Crystal record: TiAuZnIn (F-43m)

This crystal was derived from ScAuZnIn (F-43m) by replacing Sc by Ti.

The geometry is from r2SCAN (our DFT code, 500 eV cutoff) under symmetry constraints. Values from PBEsol (our DFT code) follow a separate relaxation.

Computing times, on virtual CPUs of a shared AMD EPYC server
Method | k-points | One run
r2SCAN (our DFT code) | 10×10×10 | 39 s on 1 CPU
PBEsol (our DFT code) | 10×10×10 | 26 s on 1 CPU
r2SCAN+rVV10 (VASP) | 10×10×10 | not given
SCAN+rVV10 (VASP) | 10×10×10 | not given
HSE06 (our DFT code) | 8×8×8 | 48 s on 4 CPUs
One run is the wall time to compute the 4-atom cell from scratch, at fixed geometry with those k-points, plus any analysis of its bands, orbitals and charges, which differs between methods.

A machine-learned potential finds that this structure, once disturbed, distorts and gains at least 29 meV per atom. The plasma energy is the unscreened one, from the bands' slopes on the Fermi surface, which was sampled on a fine grid of its own, and not on the k-mesh. It is not the plasmon's energy, which is shifted by transitions between bands. Among metals that have been measured, Drude fits to optical data mostly come within 10% of such values for simple and noble metals. They are up to about 40% lower for transition metals and their compounds, and lower still for strongly correlated ones. Spin-orbit coupling can matter with Au: in tests on metals with 5d elements, it lowered the plasma energy by 5% typically and 17% at most. The product ρλ of resistivity and mean free path follows from the Fermi surface alone, which was sampled on a fine grid of its own, and not on the k-mesh. It assumes one mean free path λ for all electrons, and gives neither ρ nor λ by itself. The smaller it is, the less resistivity a thin film's or wire's surfaces add. As a guide to real films it is rough: among metals that have been measured, fits to resistivity against thickness match it for some, and are larger for most, at times tenfold. Spin-orbit coupling can matter with Au: in tests on W and Pt, it raised ρλ by 10 to 25%.

The crystal is cubic (F-43m). Its primitive cell in POSCAR format:
TiAuZnIn
1.0
0 3.2663 3.2663
3.2663 0 3.2663
3.2663 3.2663 0
Ti Zn In Au
1 1 1 1
Direct
0 0 0
0.25 0.25 0.25
0.5 0.5 0.5
0.75 0.75 0.75

At 0 K, PBEsol finds no imaginary vibration at the zone centre, though the machine-learned potential PET-OMAD-S finds it unstable against strain.

Property | Method and value
Formation energy (eV/atom) | r2SCAN gives −0.155, PBEsol gives −0.156
Volume per atom (Å³) | r2SCAN gives 17.42, PBEsol gives 17.10
Drude plasma energy (mean over directions), in eV | r2SCAN gives 3.59, PBEsol gives 3.29
Resistivity times mean free path, ρλ (mean over directions), in 10⁻¹⁶ Ω m² | r2SCAN gives 14.7, PBEsol gives 15.7

It has no band gap in r2SCAN, and the states at the Fermi level are mainly Ti d. It has none in HSE06 either.